Computed properties of Ba4Hf3Te10 (I4/mmm)

Ba4Hf3Te10 was modelled from Ba4Hf3S10 (I4/mmm) by replacing S by Te.

r2SCAN: meta-GGA DFT (VASP), gave the structure
PBEsol: plane-wave DFT (VASP), relaxed for itself
PET-MAD-S 1.6: machine-learned potential, relaxed for itself

Computing times, on virtual CPUs of a shared Intel Xeon server
Method | k-points | One run
r2SCAN (VASP) | 6×6×6 | 13 min on 16 CPUs
PBEsol (VASP) | 6×6×6 | 6.1 min on 16 CPUs
MS-PBEl (VASP) | 6×6×6 | 13 min on 16 CPUs
HSE06 (VASP) | 6×6×6 | 10 h on 16 CPUs
PET-MAD-S 1.6 | n/a | under 1 s on 1 CPU
One run is the wall time to compute the 17-atom cell from scratch, at fixed geometry with those k-points, plus any analysis of its bands, orbitals and charges, which differs between methods. HSE06 (VASP) takes its exact exchange from every second k-point along each axis.

A machine-learned potential finds that this structure, once disturbed, distorts and gains at least 33 meV per atom. The density of states is a broadened average over interpolated bands, and can be 20% or more from the value at the Fermi level itself.

data_Ba4Hf3Te10
_symmetry_space_group_name_H-M 'I4/mmm'
_symmetry_Int_Tables_number 139
_cell_length_a 5.605
_cell_length_b 5.605
_cell_length_c 39.755
_cell_angle_alpha 90
_cell_angle_beta 90
_cell_angle_gamma 90
loop_
_atom_site_label
_atom_site_fract_x
_atom_site_fract_y
_atom_site_fract_z
Te1 0 0.5 0
Te2 0 0 0.0712
Te3 0 0 0.2161
Te4 0 0.5 0.1388
Ba1 0 0 0.3033
Ba2 0 0 0.4344
Hf1 0 0 0
Hf2 0 0 0.1465

At 0 K, PET-MAD-S 1.6 finds it unstable, with imaginary vibration at the zone centre (down to 29i cm⁻¹).

Method | Formation energy (eV/atom) | Volume per atom (Å³) | Density of states within 0.4 eV of E_F (states/eV per atom)
r2SCAN | −1.389 | 36.74 | 0.15
PBEsol | −1.148 | 35.16 | 0.20
PET-MAD-S 1.6 | −1.424 | 36.57 | n/a

It has no band gap in r2SCAN, and the states at the Fermi level are mainly Te p.